Relaxed structures: MnCoPtNi

In MnCoPtNi, every Co atom was replaced by Fe or Pd. Each began in the structure of MnCoPtNi, and the atoms and the lattice relaxed within its symmetry.

MnCoPtNi (Pmmm), spin-polarized, relaxed in PBE (VASP):
{"group": "Pmmm", "cell": {"a": 3.686, "b": 3.692, "c": 3.719}, "sites": [["Co", "1f", 0.5, 0.5, 0], ["Mn", "1a", 0, 0, 0], ["Ni", "1g", 0, 0.5, 0.5], ["Pt", "1d", 0.5, 0, 0.5]]}

MnPdPtNi (Pmmm), held on the lattice of MnCoPtNi, spin-polarized, relaxed in PBE (VASP):
{"group": "Pmmm", "cell": {"a": 3.686, "b": 3.692, "c": 3.719}, "sites": [["Mn", "1a", 0, 0, 0], ["Ni", "1g", 0, 0.5, 0.5], ["Pd", "1f", 0.5, 0.5, 0], ["Pt", "1d", 0.5, 0, 0.5]]}
